Relaxed structures from a DFT study of Pb on Si's site in Si3N4 (P31c)

They can include metastable forms and reference structures, such as a clean host or a free molecule. Learned potentials proposed many of the starting structures, and made any amorphous part.

A periodic cell (N48PbSi35, charge +2), relaxed in HSE06:
84
Lattice="3.8763 -6.7139 5.6197 -7.7525 0 5.6197 -3.8763 -6.7139 -5.6197" pbc="T T T"
N -3.854 -6.686 -4.016
N -2.664 -8.844 -2.64
N -6.336 -6.667 -2.601
N -2.64 -4.539 -2.61
N -1.715 -11.256 -1.445
Si -3.522 -8.304 -1.25
N -1.171 -6.454 -1.329
N -8.764 -6.325 -1.285
N -1.149 -2.594 -1.257
N -4.903 -9.392 -1.226
N -3.928 -6.649 -1.211
Si -5.548 -6.115 -1.153
Si -2.625 -5.521 -1.203
N -5.628 -4.383 -1.136
Si -0.86 -7.547 -0.054
Si -6.171 -9.582 -0.013
Si -7.985 -7.256 -0.017
Si -2.285 -2.881 0.017
N -2.431 -8.544 0.124
Si -5.206 -3.247 0.092
N -6.344 -6.756 0.205
N -2.692 -4.553 0.217
Pb -2.715 -10.823 0.315
N -5.501 -9.012 1.5
N -8.781 -7.001 1.505
N -1.114 -6.964 1.546
N -1.667 -2.279 1.545
Si 0.312 -11.679 1.624
Si -10.299 -7.816 1.599
Si -5.529 -7.271 1.63
N -5.024 -4.074 1.59
Si -1.601 -0.549 1.643
N -1.162 -10.843 1.735
Si -2.611 -7.758 1.728
N -3.919 -6.67 1.668
Si -3.559 -4.98 1.661
N -3.806 -11.143 2.355
N 0.008 -4.483 2.42
N -7.743 -4.516 2.574
Si 1.562 -3.818 2.712
Si -4.097 -12.891 2.799
Si -5.226 -10.119 2.788
Si -7.997 -6.196 2.829
Si -0.212 -6.165 2.759
Si -9.059 -3.453 2.845
Si -1.308 -3.439 2.79
Si -6.179 -3.856 2.851
N -6.475 -11.293 2.99
Si -2.206 -10.475 2.987
N 1.383 -6.826 2.956
N -6.356 -6.727 3.013
N -2.605 -4.564 3.03
N -6.52 -2.156 3.036
N -2.649 -8.822 3.052
N -4.905 -9.429 4.334
N -0.988 -6.36 4.332
Si 2.266 -6.275 4.318
Si -6.454 -12.255 4.435
N -3.848 -6.703 4.44
Si -5.509 -6.203 4.413
Si -2.543 -5.569 4.438
N -5.571 -4.46 4.377
Si -7.404 -1.717 4.45
Si -3.525 -8.394 4.483
N 0.019 -8.94 5.335
N -3.857 -2.229 5.268
N -7.112 -8.261 5.352
Si -6.04 -9.59 5.639
Si -0.246 -7.271 5.606
Si -5.197 -3.286 5.591
N -6.279 -7.069 5.725
N -6.633 -11.194 5.781
N 1.411 -6.657 5.822
N -2.632 -4.559 5.829
N -6.463 -2.113 5.818
N -2.585 -8.781 5.855
N -1.029 -6.985 7.144
N -5.014 -4.107 7.115
N -5.394 -9.095 7.157
Si -5.472 -7.388 7.238
Si -3.544 -5.013 7.234
Si -2.555 -7.827 7.288
N -3.876 -6.705 7.265
N -3.844 -6.73 10.04

A periodic cell (N48PbSi35), relaxed in HSE06:
84
Lattice="3.8763 -6.7139 5.6197 -7.7525 0 5.6197 -3.8763 -6.7139 -5.6197" pbc="T T T"
N -3.85 -6.755 -3.97
N -2.68 -8.899 -2.586
N -6.339 -6.686 -2.579
N -2.559 -4.61 -2.574
N -5.058 -9.336 -1.306
N -8.787 -6.39 -1.263
N -1.026 -6.387 -1.262
N -1.15 -2.623 -1.268
Si -3.63 -8.365 -1.209
N -3.9 -6.659 -1.202
N -5.637 -4.387 -1.179
Si -5.53 -6.112 -1.149
Si -2.552 -5.577 -1.143
Pb -1.362 -10.076 -0.058
Si -6.178 -9.589 -0.001
Si -7.977 -7.258 0.007
Si -0.177 -7.19 0.008
Si -5.228 -3.247 0.037
Si -2.307 -2.879 0.004
N -2.838 -8.676 0.241
N -6.336 -6.74 0.233
N -2.68 -4.562 0.233
N -5.583 -9.021 1.544
N -8.777 -7.029 1.546
N -1.052 -7.03 1.514
N -1.691 -2.305 1.532
N -5.026 -4.059 1.552
Si 0.361 -11.778 1.712
Si -10.293 -7.87 1.651
Si -2.605 -7.787 1.66
Si -5.522 -7.286 1.662
N -3.913 -6.667 1.688
Si -3.576 -4.987 1.66
Si -1.625 -0.57 1.653
N -1.114 -10.939 1.795
N -0.053 -4.519 2.414
N -3.874 -11.18 2.498
N -7.729 -4.481 2.497
Si 1.51 -3.873 2.67
Si -4.099 -12.863 2.822
Si -5.223 -10.151 2.812
Si -7.976 -6.159 2.824
Si -0.242 -6.205 2.8
Si -6.172 -3.816 2.808
Si -1.364 -3.451 2.79
Si -9.061 -3.437 2.814
Si -2.322 -10.536 2.908
N -6.511 -11.305 3.037
N -2.656 -8.832 3.035
N 1.349 -6.865 3.002
N -2.639 -4.594 3.04
N -6.541 -2.135 3.031
N -6.336 -6.688 3.05
N 2.152 -4.646 4.044
N -4.973 -9.364 4.348
N -1.028 -6.397 4.347
N -5.538 -4.39 4.317
Si 2.225 -6.302 4.37
Si -6.455 -12.309 4.457
Si -3.539 -8.402 4.461
N -3.869 -6.707 4.474
Si -5.491 -6.115 4.455
Si -2.558 -5.579 4.463
Si -7.42 -1.726 4.464
N -7.561 -8.796 5.215
N 0 -8.942 5.314
N -3.864 -2.219 5.287
Si -6.114 -9.602 5.618
Si -0.228 -7.259 5.629
Si -5.196 -3.264 5.577
N -6.6 -11.279 5.844
N 1.429 -6.742 5.833
N -2.663 -4.562 5.844
N -6.484 -2.131 5.838
N -2.612 -8.787 5.853
N -6.303 -6.636 5.874
N -5.491 -9.045 7.133
N -5.032 -4.087 7.085
Si -5.497 -7.311 7.243
N -1.026 -7 7.163
Si -2.557 -7.814 7.281
N -3.879 -6.698 7.291
Si -3.568 -4.998 7.266
N -3.868 -6.755 10.079

A periodic cell (N48PbSi35, charge -1, net moment 1 μB), relaxed in HSE06:
84
Lattice="3.8763 -6.7139 5.6197 -7.7525 0 5.6197 -3.8763 -6.7139 -5.6197" pbc="T T T"
N -3.848 -6.703 -3.998
N -2.661 -8.845 -2.621
N -6.328 -6.695 -2.576
N -2.627 -4.554 -2.615
N -1.544 -11.273 -1.462
N -4.999 -9.257 -1.288
N -1.038 -6.34 -1.279
N -1.129 -2.629 -1.279
Si -3.5 -8.298 -1.198
N -3.877 -6.62 -1.217
N -8.786 -6.409 -1.243
Si -5.504 -6.11 -1.153
Si -2.56 -5.519 -1.187
N -5.585 -4.38 -1.137
Si -6.146 -9.563 -0.004
Si -7.959 -7.258 0.015
Si -0.288 -7.248 -0.004
Si -2.269 -2.868 0.011
Si -5.201 -3.245 0.074
Pb -3.072 -10.862 0.208
N -2.599 -8.619 0.168
N -6.307 -6.75 0.228
N -2.652 -4.546 0.232
N -5.524 -9.022 1.549
N -8.757 -7.013 1.54
N -1.023 -6.976 1.543
N -1.649 -2.295 1.537
Si 0.239 -11.676 1.638
Si -10.295 -7.826 1.631
Si -2.54 -7.813 1.629
N -4.992 -4.059 1.585
Si -1.597 -0.555 1.646
N -1.247 -10.916 1.699
Si -5.474 -7.272 1.659
N -3.864 -6.668 1.694
Si -3.526 -4.986 1.667
N -7.73 -4.465 2.486
N 0.046 -4.473 2.531
N -3.85 -11.164 2.683
Si -0.191 -6.169 2.813
Si -7.97 -6.146 2.818
Si -6.166 -3.821 2.819
Si 1.652 -3.826 2.81
Si -9.087 -3.435 2.796
Si -1.287 -3.413 2.817
Si -4.09 -12.869 2.869
Si -5.217 -10.128 2.867
N -6.468 -11.318 3.023
Si -2.24 -10.502 2.958
N 1.391 -6.841 2.999
N -6.321 -6.663 3.025
N -2.578 -4.569 3.042
N -6.517 -2.134 3.021
N -2.649 -8.811 3.052
N -1.012 -6.412 4.348
Si 2.313 -6.22 4.328
N -5.548 -4.391 4.342
N -5.004 -9.307 4.376
Si -6.452 -12.289 4.469
Si -3.542 -8.379 4.47
N -3.862 -6.679 4.479
Si -5.504 -6.125 4.457
Si -2.535 -5.568 4.458
Si -7.398 -1.729 4.453
N -7.59 -8.797 5.1
N 0.024 -8.944 5.343
N -3.843 -2.221 5.299
Si -6.184 -9.609 5.62
Si -0.201 -7.266 5.627
Si -5.187 -3.261 5.602
N -6.565 -11.273 5.844
N 1.474 -6.772 5.791
N -6.352 -6.708 5.83
N -2.631 -4.546 5.84
N -6.462 -2.114 5.831
N -2.592 -8.777 5.856
N -5.519 -9.042 7.126
N -4.998 -4.072 7.11
Si -5.511 -7.315 7.22
N -1.003 -6.976 7.167
Si -2.545 -7.798 7.281
N -3.879 -6.694 7.267
Si -3.544 -4.992 7.265
N -3.822 -6.766 10.055

A periodic cell (N48PbSi35, charge -2), relaxed in HSE06:
84
Lattice="3.8763 -6.7139 5.6197 -7.7525 0 5.6197 -3.8763 -6.7139 -5.6197" pbc="T T T"
N -3.841 -6.707 -3.997
N -2.669 -8.846 -2.613
N -6.328 -6.7 -2.575
N -2.622 -4.554 -2.618
N -1.548 -11.291 -1.469
N -5.022 -9.257 -1.301
N -1.022 -6.343 -1.275
N -1.125 -2.632 -1.291
Si -3.525 -8.302 -1.192
N -3.872 -6.614 -1.222
N -8.782 -6.41 -1.246
Si -5.499 -6.106 -1.155
Si -2.537 -5.525 -1.188
N -5.591 -4.378 -1.134
Si -6.148 -9.566 -0.002
Si -7.953 -7.253 0.016
Si -0.209 -7.307 -0.031
Si -2.265 -2.867 0.001
Si -5.202 -3.241 0.072
Pb -3.065 -10.881 0.2
N -2.749 -8.65 0.219
N -6.299 -6.748 0.229
N -2.652 -4.543 0.227
N -8.745 -7.019 1.545
N -1.021 -6.978 1.517
N -1.646 -2.299 1.531
Si 0.247 -11.672 1.625
N -5.548 -9.021 1.558
Si -10.288 -7.827 1.639
Si -2.532 -7.81 1.629
N -4.986 -4.053 1.581
Si -1.591 -0.556 1.644
N -1.258 -10.952 1.711
Si -5.469 -7.271 1.668
N -3.862 -6.66 1.705
Si -3.522 -4.986 1.665
N -7.725 -4.462 2.483
N 0.048 -4.475 2.523
N -3.851 -11.16 2.678
Si -0.187 -6.181 2.787
Si -7.962 -6.145 2.829
Si -6.161 -3.82 2.816
Si 1.653 -3.828 2.82
Si -9.089 -3.426 2.764
Si -1.285 -3.418 2.811
Si -4.088 -12.864 2.867
Si -5.221 -10.123 2.879
N -6.462 -11.325 3.025
Si -2.242 -10.499 2.958
N 1.389 -6.864 3.005
N -6.306 -6.646 3.032
N -2.576 -4.569 3.039
N -6.509 -2.132 3.021
N -2.636 -8.807 3.061
N -1.008 -6.416 4.335
Si 2.31 -6.23 4.324
N -5.53 -4.374 4.335
N -5.001 -9.31 4.377
Si -6.451 -12.283 4.482
Si -3.552 -8.386 4.472
N -3.855 -6.679 4.482
Si -5.496 -6.11 4.477
Si -2.529 -5.572 4.454
Si -7.396 -1.731 4.452
N -7.674 -8.843 5.152
N 0.025 -8.944 5.337
N -3.84 -2.214 5.296
Si -6.283 -9.562 5.585
Si -0.197 -7.264 5.618
Si -5.181 -3.254 5.604
N 1.482 -6.794 5.787
N -2.634 -4.548 5.837
N -6.461 -2.113 5.834
N -6.543 -11.281 5.852
N -2.588 -8.773 5.857
N -6.325 -6.612 5.872
N -5.514 -9.03 7.104
N -4.987 -4.047 7.119
Si -5.507 -7.307 7.213
N -0.997 -6.976 7.163
Si -2.543 -7.795 7.28
N -3.868 -6.688 7.276
Si -3.544 -4.985 7.271
N -3.82 -6.77 10.056

A periodic cell (N48PbSi35, charge +1, net moment 1 μB), relaxed in HSE06:
84
Lattice="3.8763 -6.7139 5.6197 -7.7525 0 5.6197 -3.8763 -6.7139 -5.6197" pbc="T T T"
N -3.851 -6.756 -3.971
N -2.669 -8.897 -2.588
N -6.334 -6.681 -2.581
N -2.555 -4.618 -2.573
N -5.048 -9.34 -1.307
N -8.784 -6.389 -1.266
N -1.028 -6.405 -1.273
N -1.152 -2.619 -1.264
Si -3.631 -8.361 -1.221
N -3.903 -6.66 -1.207
N -5.637 -4.385 -1.171
Si -5.532 -6.11 -1.146
Si -2.562 -5.58 -1.142
Pb -1.498 -10.171 -0.024
Si -6.176 -9.588 -0.007
Si -7.975 -7.26 0.003
Si -0.189 -7.112 0.031
Si -5.229 -3.242 0.041
Si -2.309 -2.882 0.008
N -2.819 -8.659 0.229
N -6.336 -6.737 0.234
N -2.674 -4.568 0.234
N -5.577 -9.02 1.538
N -8.78 -7.025 1.541
N -1.043 -7.04 1.529
N -1.689 -2.307 1.532
Si -10.292 -7.871 1.643
N -5.023 -4.055 1.551
Si 0.368 -11.786 1.714
Si -2.614 -7.789 1.667
Si -5.523 -7.287 1.657
N -3.911 -6.667 1.689
Si -3.577 -4.984 1.661
Si -1.626 -0.573 1.653
N -1.092 -10.907 1.817
N -0.046 -4.519 2.42
N -3.867 -11.178 2.499
N -7.73 -4.477 2.494
Si 1.518 -3.869 2.659
Si -4.096 -12.867 2.821
Si -5.225 -10.156 2.794
Si -7.975 -6.156 2.809
Si -0.236 -6.197 2.821
Si -6.169 -3.811 2.801
Si -1.365 -3.453 2.789
Si -9.062 -3.442 2.833
Si -2.321 -10.533 2.93
N -6.517 -11.298 3.037
N -2.667 -8.832 3.039
N 1.35 -6.869 3.003
N -2.635 -4.6 3.039
N -6.549 -2.135 3.026
N -6.345 -6.707 3.056
N 2.197 -4.65 4.024
N -5.006 -9.344 4.334
N -5.541 -4.386 4.308
Si -6.454 -12.321 4.445
N -1.029 -6.398 4.354
Si 2.236 -6.315 4.367
Si -5.492 -6.105 4.445
Si -3.544 -8.389 4.464
N -3.874 -6.701 4.475
Si -2.558 -5.576 4.465
Si -7.415 -1.732 4.466
N 0 -8.94 5.318
N -7.592 -8.815 5.336
N -3.861 -2.219 5.281
Si -6.061 -9.656 5.636
Si -0.225 -7.257 5.634
Si -5.191 -3.264 5.569
N -6.599 -11.292 5.841
N 1.431 -6.726 5.833
N -2.658 -4.561 5.845
N -6.482 -2.137 5.838
N -2.624 -8.79 5.854
N -6.307 -6.628 5.868
N -5.519 -9.044 7.14
N -5.033 -4.089 7.075
Si -5.498 -7.296 7.241
N -1.027 -6.998 7.163
Si -2.557 -7.812 7.281
N -3.882 -6.698 7.289
Si -3.57 -4.995 7.261
N -3.863 -6.763 10.079

A periodic cell (N48PbSi35, charge +1, net moment 1 μB), relaxed in HSE06:
84
Lattice="3.8763 -6.7139 5.6197 -7.7525 0 5.6197 -3.8763 -6.7139 -5.6197" pbc="T T T"
N -3.855 -6.683 -4.019
N -2.651 -8.843 -2.639
N -6.341 -6.691 -2.595
N -2.657 -4.528 -2.626
N -1.61 -11.259 -1.461
N -4.941 -9.319 -1.255
N -8.786 -6.365 -1.265
N -1.16 -6.42 -1.33
N -1.138 -2.613 -1.265
Si -3.508 -8.293 -1.247
N -3.924 -6.637 -1.222
Si -5.546 -6.119 -1.159
Si -2.628 -5.507 -1.218
N -5.612 -4.388 -1.142
Si -0.881 -7.529 -0.055
Si -6.159 -9.577 -0.013
Si -7.987 -7.266 -0.008
Si -2.279 -2.878 0.011
N -2.409 -8.486 0.11
Si -5.202 -3.253 0.079
Pb -2.901 -10.858 0.234
N -6.342 -6.761 0.209
N -2.683 -4.552 0.214
N -5.495 -9.023 1.514
N -8.776 -7.01 1.514
N -1.656 -2.284 1.534
Si 0.256 -11.658 1.614
Si -10.302 -7.816 1.602
Si -5.52 -7.278 1.634
N -1.109 -6.944 1.557
N -5.018 -4.076 1.585
Si -1.603 -0.549 1.637
N -1.234 -10.874 1.688
Si -2.603 -7.762 1.715
N -3.917 -6.667 1.674
Si -3.547 -4.981 1.659
N -3.836 -11.174 2.51
N -7.742 -4.513 2.549
N 0.027 -4.475 2.469
Si 1.604 -3.828 2.747
Si -4.102 -12.891 2.833
Si -5.218 -10.136 2.818
Si -7.994 -6.191 2.828
Si -0.2 -6.165 2.77
Si -6.178 -3.856 2.84
Si -9.067 -3.459 2.832
Si -1.297 -3.421 2.796
N -6.489 -11.293 3
Si -2.233 -10.504 2.967
N -2.659 -8.832 3.039
N 1.387 -6.837 2.959
N -6.352 -6.724 3.014
N -2.592 -4.559 3.03
N -6.515 -2.159 3.028
N -4.932 -9.389 4.346
N -0.988 -6.376 4.336
Si 2.289 -6.255 4.308
Si -6.461 -12.261 4.443
N -3.839 -6.699 4.44
Si -5.5 -6.204 4.415
Si -2.533 -5.567 4.438
N -5.571 -4.46 4.367
Si -7.398 -1.727 4.448
Si -3.524 -8.396 4.474
N 0.022 -8.944 5.333
N -3.853 -2.236 5.278
N -7.126 -8.241 5.368
Si -6.062 -9.579 5.641
Si -0.226 -7.274 5.609
Si -5.197 -3.288 5.587
N -6.275 -7.059 5.729
N -6.637 -11.192 5.786
N -2.58 -8.783 5.849
N 1.437 -6.699 5.798
N -2.62 -4.558 5.828
N -6.464 -2.121 5.821
N -1.015 -6.987 7.15
N -5.014 -4.107 7.101
N -5.399 -9.089 7.154
Si -5.467 -7.381 7.241
Si -3.541 -5.008 7.236
Si -2.544 -7.825 7.284
N -3.867 -6.704 7.262
N -3.834 -6.748 10.043

A periodic cell (N48PbSi35, charge +2), relaxed in DD-RSH-CAM:
84
Lattice="3.8763 -6.7139 5.6197 -7.7525 0 5.6197 -3.8763 -6.7139 -5.6197" pbc="T T T"
N -3.853 -6.688 -4.019
N -2.676 -8.848 -2.645
N -6.332 -6.657 -2.605
N -2.629 -4.548 -2.613
N -1.734 -11.264 -1.448
Si -3.527 -8.306 -1.251
N -1.173 -6.456 -1.328
N -8.762 -6.325 -1.285
N -1.15 -2.592 -1.256
N -4.91 -9.39 -1.229
N -3.927 -6.651 -1.214
Si -5.545 -6.116 -1.153
Si -2.626 -5.524 -1.205
N -5.626 -4.383 -1.133
Si -0.858 -7.541 -0.05
Si -6.171 -9.583 -0.009
Si -7.982 -7.255 -0.014
Si -2.287 -2.881 0.018
N -2.43 -8.54 0.121
Si -5.206 -3.245 0.094
N -6.34 -6.763 0.201
N -2.703 -4.551 0.211
Pb -2.689 -10.815 0.323
N -5.505 -9.01 1.503
N -8.78 -7.001 1.507
N -1.668 -2.281 1.545
Si 0.319 -11.683 1.626
Si -10.298 -7.817 1.598
Si -5.529 -7.27 1.629
N -1.117 -6.968 1.551
N -5.027 -4.074 1.59
Si -1.599 -0.55 1.643
Si -2.613 -7.757 1.726
N -3.92 -6.671 1.665
Si -3.562 -4.981 1.659
N -1.155 -10.851 1.754
N -3.801 -11.142 2.356
N 0.002 -4.486 2.426
N -7.742 -4.514 2.588
Si 1.552 -3.823 2.711
Si -4.095 -12.891 2.798
Si -5.222 -10.118 2.786
Si -7.997 -6.194 2.832
Si -0.214 -6.166 2.761
Si -9.058 -3.453 2.847
Si -1.311 -3.442 2.79
N 1.386 -6.818 2.948
Si -6.179 -3.855 2.853
N -6.465 -11.3 2.983
Si -2.208 -10.477 2.994
N -2.658 -8.826 3.046
N -6.353 -6.715 3.009
N -2.602 -4.574 3.024
N -6.532 -2.158 3.029
N -4.908 -9.425 4.332
N -0.989 -6.364 4.333
Si 2.262 -6.279 4.315
Si -6.455 -12.255 4.432
N -3.845 -6.704 4.434
Si -5.503 -6.202 4.41
Si -2.543 -5.57 4.437
N -5.568 -4.457 4.377
Si -7.405 -1.715 4.447
Si -3.524 -8.394 4.48
N -3.857 -2.229 5.287
N 0.02 -8.938 5.35
N -7.108 -8.25 5.36
Si -6.041 -9.583 5.638
Si -0.246 -7.269 5.61
Si -5.196 -3.286 5.595
N -6.263 -7.072 5.722
N -6.641 -11.188 5.777
N -2.58 -8.776 5.85
N 1.413 -6.661 5.821
N -2.644 -4.557 5.823
N -6.456 -2.106 5.811
N -1.027 -6.988 7.147
N -5.018 -4.107 7.118
N -5.4 -9.096 7.159
Si -5.469 -7.389 7.236
Si -3.545 -5.014 7.232
Si -2.554 -7.826 7.285
N -3.875 -6.706 7.263
N -3.848 -6.729 10.037

A periodic cell (N48PbSi35, charge +1, net moment 1 μB), relaxed in DD-RSH-CAM:
84
Lattice="3.8763 -6.7139 5.6197 -7.7525 0 5.6197 -3.8763 -6.7139 -5.6197" pbc="T T T"
N -3.853 -6.689 -4.02
N -2.664 -8.85 -2.643
N -6.338 -6.681 -2.599
N -2.644 -4.538 -2.629
N -1.621 -11.269 -1.477
N -4.946 -9.32 -1.259
N -8.786 -6.363 -1.262
N -1.162 -6.421 -1.33
N -1.142 -2.61 -1.262
Si -3.515 -8.293 -1.249
N -3.925 -6.637 -1.226
Si -5.544 -6.117 -1.16
Si -2.63 -5.51 -1.218
N -5.613 -4.385 -1.146
Si -6.16 -9.576 -0.012
Si -0.878 -7.517 -0.049
Si -7.984 -7.266 -0.004
Si -2.283 -2.88 0.014
N -2.408 -8.477 0.103
Si -5.204 -3.253 0.08
Pb -2.852 -10.856 0.249
N -6.338 -6.767 0.203
N -2.698 -4.551 0.208
N -5.498 -9.023 1.514
N -8.776 -7.011 1.517
N -1.658 -2.287 1.536
Si 0.269 -11.666 1.615
Si -10.301 -7.82 1.601
Si -5.521 -7.279 1.63
N -1.111 -6.946 1.562
N -5.022 -4.075 1.585
Si -1.601 -0.552 1.637
N -1.219 -10.885 1.708
Si -2.602 -7.762 1.712
N -3.917 -6.671 1.669
Si -3.554 -4.983 1.656
N -3.838 -11.175 2.519
N 0.022 -4.477 2.474
N -7.742 -4.512 2.567
Si 1.595 -3.832 2.735
Si -4.102 -12.892 2.834
Si -5.216 -10.133 2.818
Si -7.994 -6.189 2.829
Si -0.203 -6.165 2.775
Si -6.179 -3.856 2.842
Si -9.065 -3.457 2.837
Si -1.302 -3.427 2.797
N -6.477 -11.302 2.996
Si -2.238 -10.505 2.967
N -2.67 -8.835 3.034
N 1.391 -6.824 2.955
N -6.349 -6.713 3.006
N -2.592 -4.571 3.023
N -6.527 -2.161 3.023
N -4.934 -9.386 4.346
N -0.988 -6.378 4.339
Si 2.286 -6.26 4.312
Si -6.462 -12.259 4.444
N -3.839 -6.699 4.434
Si -5.498 -6.203 4.408
Si -2.533 -5.57 4.436
N -5.568 -4.457 4.367
Si -7.4 -1.724 4.445
Si -3.525 -8.394 4.472
N 0.019 -8.945 5.348
N -3.855 -2.235 5.293
N -7.12 -8.224 5.375
Si -6.061 -9.567 5.643
Si -0.23 -7.276 5.615
Si -5.195 -3.287 5.59
N -6.257 -7.059 5.726
N -6.641 -11.18 5.782
N -2.577 -8.779 5.844
N 1.435 -6.709 5.799
N -2.633 -4.555 5.821
N -6.457 -2.113 5.812
N -5.012 -4.111 7.1
N -5.404 -9.088 7.161
Si -5.466 -7.381 7.24
N -1.016 -6.991 7.155
Si -3.538 -5.01 7.235
Si -2.545 -7.825 7.28
N -3.867 -6.705 7.26
N -3.836 -6.746 10.039

A periodic cell (N48PbSi35), relaxed in DD-RSH-CAM:
84
Lattice="3.8763 -6.7139 5.6197 -7.7525 0 5.6197 -3.8763 -6.7139 -5.6197" pbc="T T T"
N -3.852 -6.754 -3.974
N -2.692 -8.897 -2.598
N -6.336 -6.678 -2.586
N -2.555 -4.62 -2.582
N -5.06 -9.334 -1.303
N -8.788 -6.394 -1.26
N -1.024 -6.388 -1.259
N -1.152 -2.622 -1.266
Si -3.63 -8.367 -1.21
N -3.901 -6.661 -1.208
Si -5.528 -6.111 -1.152
N -5.634 -4.386 -1.179
Si -2.552 -5.58 -1.147
Pb -1.367 -10.082 -0.056
Si -6.179 -9.59 0.002
Si -7.977 -7.26 0.011
Si -0.175 -7.189 0.012
Si -5.228 -3.248 0.039
Si -2.308 -2.88 0.007
N -2.826 -8.665 0.232
N -6.333 -6.75 0.224
N -2.69 -4.561 0.225
N -5.58 -9.022 1.545
N -8.776 -7.024 1.549
N -1.05 -7.024 1.518
N -1.69 -2.309 1.534
Si -10.294 -7.866 1.643
N -5.028 -4.06 1.554
Si -1.626 -0.572 1.648
Si 0.357 -11.778 1.707
Si -2.605 -7.785 1.655
Si -5.52 -7.286 1.657
N -3.912 -6.667 1.683
Si -3.577 -4.988 1.657
N -1.116 -10.942 1.796
N -0.05 -4.515 2.432
N -3.874 -11.182 2.518
N -7.73 -4.478 2.513
Si 1.511 -3.875 2.684
Si -4.099 -12.864 2.826
Si -5.221 -10.151 2.815
Si -7.975 -6.155 2.828
Si -0.241 -6.2 2.804
Si -6.172 -3.818 2.811
Si -1.364 -3.453 2.795
Si -9.063 -3.439 2.819
Si -2.321 -10.538 2.91
N -6.504 -11.313 3.029
N -2.668 -8.835 3.027
N 1.356 -6.847 2.995
N -6.332 -6.677 3.042
N -2.633 -4.602 3.033
N -6.552 -2.14 3.024
N 2.154 -4.639 4.056
N -4.977 -9.359 4.349
N -1.027 -6.402 4.35
N -5.538 -4.386 4.32
Si 2.227 -6.294 4.368
Si -6.457 -12.311 4.453
Si -3.54 -8.4 4.457
N -3.868 -6.705 4.467
Si -5.489 -6.113 4.451
Si -2.556 -5.581 4.459
Si -7.421 -1.724 4.46
N -7.559 -8.794 5.237
N -0.001 -8.944 5.33
N -3.865 -2.22 5.306
Si -6.112 -9.599 5.623
Si -0.229 -7.263 5.633
Si -5.195 -3.265 5.584
N -6.609 -11.275 5.836
N -2.606 -8.783 5.846
N 1.431 -6.757 5.824
N -2.673 -4.561 5.838
N -6.476 -2.124 5.83
N -6.298 -6.645 5.865
N -5.493 -9.044 7.14
N -5.038 -4.089 7.091
Si -5.496 -7.309 7.239
N -1.026 -7.001 7.166
Si -2.558 -7.815 7.277
N -3.878 -6.699 7.284
Si -3.571 -4.999 7.262
N -3.87 -6.756 10.072

A periodic cell (N48PbSi35, charge -1, net moment 1 μB), relaxed in DD-RSH-CAM:
84
Lattice="3.8763 -6.7139 5.6197 -7.7525 0 5.6197 -3.8763 -6.7139 -5.6197" pbc="T T T"
N -3.848 -6.707 -3.999
N -2.674 -8.849 -2.626
N -6.326 -6.687 -2.581
N -2.611 -4.564 -2.618
N -1.559 -11.279 -1.476
N -5.008 -9.262 -1.287
N -1.034 -6.341 -1.281
N -1.132 -2.625 -1.275
Si -3.511 -8.301 -1.2
N -3.878 -6.622 -1.222
N -8.786 -6.409 -1.238
Si -5.503 -6.11 -1.155
Si -2.56 -5.524 -1.187
N -5.582 -4.38 -1.135
Si -6.148 -9.567 0.003
Si -7.959 -7.258 0.021
Si -0.279 -7.23 0.002
Si -2.274 -2.868 0.015
Si -5.202 -3.244 0.075
Pb -3.037 -10.864 0.206
N -2.61 -8.607 0.164
N -6.305 -6.757 0.221
N -2.664 -4.544 0.224
N -8.757 -7.013 1.544
N -1.024 -6.975 1.544
N -1.65 -2.3 1.539
Si 0.247 -11.683 1.641
N -5.524 -9.022 1.554
Si -10.295 -7.828 1.629
Si -2.544 -7.808 1.625
N -4.997 -4.058 1.584
Si -1.596 -0.559 1.644
N -1.237 -10.925 1.72
Si -5.477 -7.273 1.655
N -3.868 -6.665 1.689
Si -3.532 -4.985 1.664
N -7.731 -4.462 2.505
N 0.038 -4.475 2.53
N -3.849 -11.167 2.695
Si -0.194 -6.168 2.815
Si -7.965 -6.143 2.818
Si -6.166 -3.819 2.821
Si 1.639 -3.832 2.801
Si -9.084 -3.43 2.799
Si -1.292 -3.417 2.82
Si -4.09 -12.868 2.875
Si -5.215 -10.134 2.867
N -6.464 -11.326 3.02
Si -2.243 -10.507 2.966
N -2.659 -8.817 3.041
N 1.391 -6.832 2.993
N -6.314 -6.654 3.021
N -2.577 -4.578 3.035
N -6.528 -2.136 3.015
N -1.012 -6.415 4.349
Si 2.306 -6.221 4.327
N -5.546 -4.382 4.342
N -5 -9.309 4.375
Si -6.455 -12.292 4.468
Si -3.537 -8.38 4.465
N -3.863 -6.683 4.473
Si -5.5 -6.116 4.453
Si -2.535 -5.571 4.454
Si -7.4 -1.725 4.45
N -7.566 -8.779 5.121
N -3.842 -2.219 5.316
N 0.022 -8.943 5.355
Si -6.167 -9.612 5.626
Si -0.202 -7.267 5.63
Si -5.185 -3.258 5.606
N -6.573 -11.269 5.839
N 1.473 -6.783 5.789
N -6.339 -6.711 5.824
N -2.644 -4.548 5.832
N -6.455 -2.105 5.822
N -2.586 -8.771 5.851
N -5.514 -9.036 7.129
N -5.002 -4.072 7.11
Si -5.507 -7.308 7.22
N -1.001 -6.975 7.171
Si -2.543 -7.798 7.278
N -3.874 -6.692 7.264
Si -3.547 -4.989 7.263
N -3.829 -6.764 10.051
